Relaxed structures: MgPbSSe

In MgPbSSe, one S atom in 8 (next to 6 Mg) was replaced by P, Sb or Te. All runs used one cell of 32 atoms, in which the atoms and the lattice relaxed.

MgPbSSe (P-6m2), relaxed in r2SCAN:
{"group": "P-6m2", "cell": {"a": 3.951, "c": 13.943}, "sites": [["Mg", "2i", "2/3", "1/3", 0.109], ["Pb", "2i", "2/3", "1/3", 0.3652], ["S", "1c", "1/3", "2/3", 0], ["S", "1d", "1/3", "2/3", 0.5], ["Se", "2g", 0, 0, 0.2178]]}

P substituting for S (next to 6 Mg) in MgPbSSe (P-6m2), 1 in 8, spin-polarized, relaxed in r2SCAN:
{"group": "P-6m2", "cell": {"a": 7.943, "c": 13.854}, "sites": [["Mg", "2h", "1/3", "2/3", 0.391], ["Mg", "6n", 0.3378, 0.1689, 0.3936], ["P", "1b", 0, 0, 0.5], ["Pb", "2h", "1/3", "2/3", 0.1354], ["Pb", "6n", 0.3327, 0.1664, 0.1353], ["S", "1a", 0, 0, 0], ["S", "3j", 0.0016, 0.5008, 0], ["S", "3k", 0.0005, 0.5002, 0.5], ["Se", "2i", "2/3", "1/3", 0.2819], ["Se", "6n", 0.1657, 0.3314, 0.2828]]}

P substituting for S (next to 6 Mg) in MgPbSSe (P-6m2), 1 in 8, spin-polarized, relaxed in PBEsol (doubtful):
{"group": "P-6m2", "cell": {"a": 7.855, "c": 13.771}, "sites": [["Mg", "2h", "1/3", "2/3", 0.3918], ["Mg", "6n", 0.3309, 0.1654, 0.3939], ["P", "1b", 0, 0, 0.5], ["Pb", "2h", "1/3", "2/3", 0.1357], ["Pb", "6n", 0.3343, 0.1671, 0.1348], ["S", "1a", 0, 0, 0], ["S", "3j", 0.0012, 0.5006, 0], ["S", "3k", 0.0023, 0.5011, 0.5], ["Se", "2i", "2/3", "1/3", 0.2823], ["Se", "6n", 0.1666, 0.3331, 0.2797]]}

P substituting for S (next to 6 Mg) in MgPbSSe (P-6m2), 1 in 8, spin-polarized, relaxed in r2SCAN+rVV10:
{"group": "P-6m2", "cell": {"a": 7.897, "c": 13.816}, "sites": [["Mg", "2h", "1/3", "2/3", 0.3912], ["Mg", "6n", 0.3375, 0.1687, 0.3937], ["P", "1b", 0, 0, 0.5], ["Pb", "2h", "1/3", "2/3", 0.1356], ["Pb", "6n", 0.3328, 0.1664, 0.1353], ["S", "1a", 0, 0, 0], ["S", "3j", 0.0016, 0.5008, 0], ["S", "3k", 0.0007, 0.5003, 0.5], ["Se", "2i", "2/3", "1/3", 0.2819], ["Se", "6n", 0.1657, 0.3314, 0.2827]]}

Sb substituting for S (next to 6 Mg) in MgPbSSe (P-6m2), 1 in 8, spin-polarized, relaxed in r2SCAN:
{"group": "P-6m2", "cell": {"a": 8.034, "c": 13.852}, "sites": [["Mg", "2h", "1/3", "2/3", 0.389], ["Mg", "6n", 0.356, 0.178, 0.3912], ["Pb", "2h", "1/3", "2/3", 0.1371], ["Pb", "6n", 0.3309, 0.1654, 0.1332], ["S", "1a", 0, 0, 0], ["S", "3j", 0.5006, 0.0013, 0], ["S", "3k", 0.5018, 0.0037, 0.5], ["Sb", "1b", 0, 0, 0.5], ["Se", "2i", "2/3", "1/3", 0.2774], ["Se", "6n", 0.1662, 0.3324, 0.2823]]}

Sb substituting for S (next to 6 Mg) in MgPbSSe (P-6m2), 1 in 8, spin-polarized, relaxed in PBEsol:
{"group": "P-6m2", "cell": {"a": 7.97, "c": 13.723}, "sites": [["Mg", "2h", "1/3", "2/3", 0.3892], ["Mg", "6n", 0.3559, 0.178, 0.3907], ["Pb", "2h", "1/3", "2/3", 0.1367], ["Pb", "6n", 0.3304, 0.1652, 0.1328], ["S", "1a", 0, 0, 0], ["S", "3j", 0.5002, 0.0004, 0], ["S", "3k", 0.5014, 0.0028, 0.5], ["Sb", "1b", 0, 0, 0.5], ["Se", "2i", "2/3", "1/3", 0.2757], ["Se", "6n", 0.1656, 0.3311, 0.2821]]}

Sb substituting for S (next to 6 Mg) in MgPbSSe (P-6m2), 1 in 8, spin-polarized, relaxed in r2SCAN+rVV10:
{"group": "P-6m2", "cell": {"a": 7.989, "c": 13.811}, "sites": [["Mg", "2h", "1/3", "2/3", 0.3893], ["Mg", "6n", 0.3558, 0.1779, 0.3911], ["Pb", "2h", "1/3", "2/3", 0.137], ["Pb", "6n", 0.3307, 0.1654, 0.1333], ["S", "1a", 0, 0, 0], ["S", "3j", 0.5004, 0.0009, 0], ["S", "3k", 0.5016, 0.0032, 0.5], ["Sb", "1b", 0, 0, 0.5], ["Se", "2i", "2/3", "1/3", 0.2771], ["Se", "6n", 0.166, 0.3321, 0.2824]]}

Te substituting for S (next to 6 Mg) in MgPbSSe (P-6m2), 1 in 8, relaxed in r2SCAN:
{"group": "P-6m2", "cell": {"a": 7.996, "c": 13.975}, "sites": [["Mg", "2h", "1/3", "2/3", 0.3892], ["Mg", "6n", 0.3523, 0.1762, 0.3878], ["Pb", "2h", "1/3", "2/3", 0.1372], ["Pb", "6n", 0.3318, 0.1659, 0.1322], ["S", "1a", 0, 0, 0], ["S", "3j", 0.5021, 0.0043, 0], ["S", "3k", 0.5022, 0.0045, 0.5], ["Se", "2i", "2/3", "1/3", 0.2772], ["Se", "6n", 0.168, 0.3361, 0.2804], ["Te", "1b", 0, 0, 0.5]]}

Te substituting for S (next to 6 Mg) in MgPbSSe (P-6m2), 1 in 8, relaxed in PBEsol:
{"group": "P-6m2", "cell": {"a": 7.934, "c": 13.847}, "sites": [["Mg", "2h", "1/3", "2/3", 0.3892], ["Mg", "6n", 0.3527, 0.1764, 0.3874], ["Pb", "2h", "1/3", "2/3", 0.136], ["Pb", "6n", 0.3311, 0.1656, 0.1319], ["S", "1a", 0, 0, 0], ["S", "3j", 0.5017, 0.0035, 0], ["S", "3k", 0.5022, 0.0044, 0.5], ["Se", "2i", "2/3", "1/3", 0.2752], ["Se", "6n", 0.1677, 0.3353, 0.28], ["Te", "1b", 0, 0, 0.5]]}

Te substituting for S (next to 6 Mg) in MgPbSSe (P-6m2), 1 in 8, relaxed in r2SCAN+rVV10:
{"group": "P-6m2", "cell": {"a": 7.95, "c": 13.935}, "sites": [["Mg", "2h", "1/3", "2/3", 0.3894], ["Mg", "6n", 0.3521, 0.1761, 0.3877], ["Pb", "2h", "1/3", "2/3", 0.1368], ["Pb", "6n", 0.3315, 0.1658, 0.1323], ["S", "1a", 0, 0, 0], ["S", "3j", 0.5019, 0.0038, 0], ["S", "3k", 0.5021, 0.0042, 0.5], ["Se", "2i", "2/3", "1/3", 0.2769], ["Se", "6n", 0.1679, 0.3358, 0.2804], ["Te", "1b", 0, 0, 0.5]]}
